Relaxed structures: BaTl2S2

In BaTl2S2, a fraction x of the Ba atoms was replaced by Sr. Every composition used one cell of 10 atoms with 2 of these sites, and the atoms and the lattice relaxed.

BaTl2S2 (R-3m), relaxed in r2SCAN+rVV10 (our DFT code):
{"group": "R-3m", "cell": {"a": 4.388, "c": 27.776}, "sites": [["Ba", "3a", 0, 0, 0], ["S", "6c", 0, 0, 0.3999], ["Tl", "6c", 0, 0, 0.2102]]}

BaTl2S2 (R-3m), relaxed in rVV10 (our DFT code):
{"group": "R-3m", "cell": {"a": 4.447, "c": 27.973}, "sites": [["Ba", "3a", 0, 0, 0], ["S", "6c", 0, 0, 0.3992], ["Tl", "6c", 0, 0, 0.2105]]}

BaTl2S2 (started in R-3m), relaxed in rev-vdW-DF2 (VASP):
{"group": "C2/m", "cell": {"a": 7.62, "b": 4.4, "c": 9.674, "beta": 105.21}, "sites": [["Ba", "2a", 0, 0, 0], ["S", "4i", 0.1014, 0.5, 0.8039], ["Tl", "4i", 0.2115, 0, 0.6342]]}

BaTl2S2 (started in R-3m), relaxed in BEEF-vdW (VASP):
{"group": "C2/m", "cell": {"a": 7.744, "b": 4.471, "c": 10.346, "beta": 104.46}, "sites": [["Ba", "2a", 0, 0, 0], ["S", "4i", 0.105, 0.5, 0.8152], ["Tl", "4i", 0.2172, 0, 0.6518]]}

BaTl2S2 (R-3m), relaxed in r2SCAN+rVV10+SOC (our DFT code):
{"group": "R-3m", "cell": {"a": 4.387, "c": 27.515}, "sites": [["Ba", "3a", 0, 0, 0], ["S", "6c", 0, 0, 0.4005], ["Tl", "6c", 0, 0, 0.2095]]}

BaSrTl4S4 (P2/m), relaxed in rVV10 (our DFT code):
{"group": "P2/m", "cell": {"a": 7.574, "b": 4.366, "c": 9.689, "beta": 105.13}, "sites": [["Ba", "1e", 0.5, 0.5, 0], ["S", "2m", 0.3891, 0, 0.1943], ["S", "2n", 0.0958, 0.5, 0.8147], ["Sr", "1a", 0, 0, 0], ["Tl", "2m", 0.21, 0, 0.6389], ["Tl", "2n", 0.2865, 0.5, 0.3679]]}

BaSrTl4S4 (P2/m), relaxed in rev-vdW-DF2 (VASP):
{"group": "P2/m", "cell": {"a": 7.497, "b": 4.321, "c": 9.694, "beta": 104.96}, "sites": [["Ba", "1e", 0.5, 0.5, 0], ["S", "2m", 0.3888, 0, 0.193], ["S", "2n", 0.0964, 0.5, 0.8156], ["Sr", "1a", 0, 0, 0], ["Tl", "2m", 0.2111, 0, 0.6415], ["Tl", "2n", 0.2857, 0.5, 0.3652]]}

BaSrTl4S4 (P2/m), relaxed in BEEF-vdW (VASP):
{"group": "P2/m", "cell": {"a": 7.616, "b": 4.391, "c": 10.37, "beta": 104.14}, "sites": [["Ba", "1e", 0.5, 0.5, 0], ["S", "2m", 0.3853, 0, 0.1815], ["S", "2n", 0.1005, 0.5, 0.826], ["Sr", "1a", 0, 0, 0], ["Tl", "2m", 0.2172, 0, 0.659], ["Tl", "2n", 0.2795, 0.5, 0.347]]}

BaSrTl4S4 (P2/m), relaxed in r2SCAN+rVV10+SOC (our DFT code):
{"group": "P2/m", "cell": {"a": 7.471, "b": 4.301, "c": 9.545, "beta": 105.2}, "sites": [["Ba", "1e", 0.5, 0.5, 0], ["S", "2m", 0.3899, 0, 0.1981], ["S", "2n", 0.0943, 0.5, 0.8114], ["Sr", "1a", 0, 0, 0], ["Tl", "2m", 0.2089, 0, 0.6363], ["Tl", "2n", 0.2872, 0.5, 0.3702]]}

SrTl2S2 (R-3m), relaxed in r2SCAN+rVV10 (our DFT code):
{"group": "R-3m", "cell": {"a": 4.222, "c": 28.199}, "sites": [["S", "6c", 0, 0, 0.3943], ["Sr", "3a", 0, 0, 0], ["Tl", "6c", 0, 0, 0.2137]]}

SrTl2S2 (started in R-3m), relaxed in rVV10 (our DFT code):
{"group": "C2/m", "cell": {"a": 7.426, "b": 4.288, "c": 9.721, "beta": 104.75}, "sites": [["S", "4i", 0.1061, 0.5, 0.8182], ["Sr", "2a", 0, 0, 0], ["Tl", "4i", 0.2134, 0, 0.6401]]}

SrTl2S2 (R-3m), relaxed in r2SCAN+rVV10+SOC (our DFT code):
{"group": "R-3m", "cell": {"a": 4.222, "c": 27.906}, "sites": [["S", "6c", 0, 0, 0.3949], ["Sr", "3a", 0, 0, 0], ["Tl", "6c", 0, 0, 0.2129]]}

SrTl2S2 (started in R-3m), relaxed in rev-vdW-DF2 (CP2K):
{"group": "C2/m", "cell": {"a": 7.405, "b": 4.277, "c": 9.765, "beta": 104.6}, "sites": [["S", "4i", 0.1065, 0.5, 0.8191], ["Sr", "2a", 0, 0, 0], ["Tl", "4i", 0.2147, 0, 0.6427]]}
